Crystal record: SnWS4 (Imma)

This crystal was built from SnMoS4 (Imma; itself made from SnS2 by substitution) by replacing Mo by W.

How was it computed?
The DFT code relaxed the cell in PBE, with the DFT code's soft PAW datasets, plane waves to 420 eV, Gaussian smearing of 0.1 eV. A copy was also relaxed with the machine-learned potential MACE-MPA-0.

Computing times, on virtual CPUs of a shared Intel Xeon (Granite Rapids) server
Method | k-points | One run
PBE | 6×6×6 | 2.6 min on 1 CPU
r2SCAN | 6×6×6 | 3.9 min on 1 CPU
MACE-MPA-0 | n/a | under 1 s on 1 CPU
One run is the wall time to compute the 12-atom cell from scratch, at fixed geometry with those k-points, plus any analysis of its bands, orbitals and charges, which differs between methods.

A machine-learned potential finds that this structure, once disturbed, distorts and gains at least 12 meV per atom. The density of states is a broadened average over interpolated bands, and can be 20% or more from the value at the Fermi level itself. The formation energy's elemental references include the S8 molecule.

Where are the atoms?
data_SnWS4
_symmetry_space_group_name_H-M 'Imma'
_symmetry_Int_Tables_number 74
_cell_length_a 6.776
_cell_length_b 7.777
_cell_length_c 10.841
_cell_angle_alpha 90
_cell_angle_beta 90
_cell_angle_gamma 90
loop_
_atom_site_label
_atom_site_fract_x
_atom_site_fract_y
_atom_site_fract_z
S1 0 0.0239 0.255
S2 0.2315 0.25 0.031
W1 0.25 0.25 0.25
Sn1 0 0 0.5

What is known of its stability?
At 0 K, MACE-MPA-0 finds it unstable, with imaginary vibration at the zone centre (down to 155i cm⁻¹).

What does the calculation predict?
Property | Method and value
Formation energy (eV/atom) | PBE gives −0.428, MACE-MPA-0 gives −0.410
Volume per atom (Å³) | PBE gives 23.80, MACE-MPA-0 gives 22.20
Bulk modulus (GPa) | MACE-MPA-0 gives 36
Density of states within 0.4 eV of E_F (states/eV per atom) | PBE gives 0.37

It has no band gap in PBE, and the states at the Fermi level are mainly S p and W d.